Crystal record: Ag2CdVF7 (Imma)

The starting structure is that of Na2NiVF7 (Imma), with Ni replaced by Cd, and Na replaced by Ag.

VASP relaxed the atoms and the lattice in PBE+U, with PBE PAW potentials (F, V_pv, Ag, Cd), a 520 eV cutoff, Gaussian smearing of 0.05 eV, U = 3.25 eV on V d and 4×4×4 k-points along the computed cell's own vectors. r2SCAN was run once at that geometry, with no U, from the same starting spins. The spins are collinear and spin–orbit coupling is left out, so no moment has an orbital part. An atom's moment is the part within a sphere round it, so the atoms' moments needn't add up to the cell's. In a test, such moments on V to Ni lay typically 0.2 to 0.4 μB from measured ordered moments. In a test, a search of spin orders like the one below ended with antiparallel spins for three in four known antiferromagnets, and with parallel ones for seven in eight ferromagnets.

Computing times, on virtual CPUs of a shared Intel Xeon server
Method | k-points | Work | Runs | Total CPU time
PBE+U (VASP) | 4×4×4 | 1 cell of 22 atoms, relaxed | 3 | 12 h
r2SCAN (VASP) | 4×4×4 | 1 cell of 22 atoms, fixed geometry | 1 | 5.6 h
A total includes any relaxation, mostly from another method's geometry, and further runs for band edges, spin states, other properties or references, whose cells and meshes can differ.

A machine-learned potential finds that the relaxed structure, once disturbed, distorts and gains about 9 meV per atom or more. The PBE+U formation energy is against the pure elements, each relaxed by the same method but with no U on V. It includes the fitted corrections of Wang et al. (2021) that the Materials Project uses: −0.462 eV for each F and −1.700 eV for each V. In a test on known compounds, such values lay typically 0.05 eV per atom from measured enthalpies, and over 0.18 in one case of ten. It doesn't show whether the crystal is stable against other compounds.

The crystal is orthorhombic, Imma (No. 74), with a = 7.868 Å, b = 11.023 Å, c = 7.922 Å. These and the sites are of the conventional cell, and the computed one has 22 atoms.

Element | Site | Position | Spin moment in PBE+U (μB) | Spin moment in r2SCAN (μB)
F | 4e | 0, 1/4, 0.1224 | 0.00 | 0.00
F | 8h | 0, 0.0780, 0.7326 | 0.00 | 0.01
F | 16j | 0.3180, 0.1163, 0.0465 | 0.00 | 0.00
V | 4b | 0, 0, 1/2 | 1.90 | 1.86
Ag | 4d | 1/4, 1/4, 3/4 | 0.00 | 0.00
Ag | 4a | 0, 0, 0 | 0.00 | 0.00
Cd | 4c | 1/4, 1/4, 1/4 | 0.00 | 0.00

Net spin moment of the 22-atom cell: PBE+U gives 4.00 μB, r2SCAN gives 4.00 μB
Formation energy: PBE+U gives −2.281 eV/atom
Volume: PBE+U gives 15.61 Å³ per atom

In PBE+U the state given has parallel spins, and a gap at the computed k-points. Its spins started with sizes of 3 μB on V. The crystal was first relaxed from a start with parallel spins, and one other pattern of signs was then tried at that geometry. The first state is the one given. The other had antiparallel spins that cancel, and lay within 1 meV per atom of V of it, above or below. So small a difference leaves the true order open. The relaxation kept the symmetry of the atoms and their starting spins. Any distortions of under 0.02 Å were then averaged out.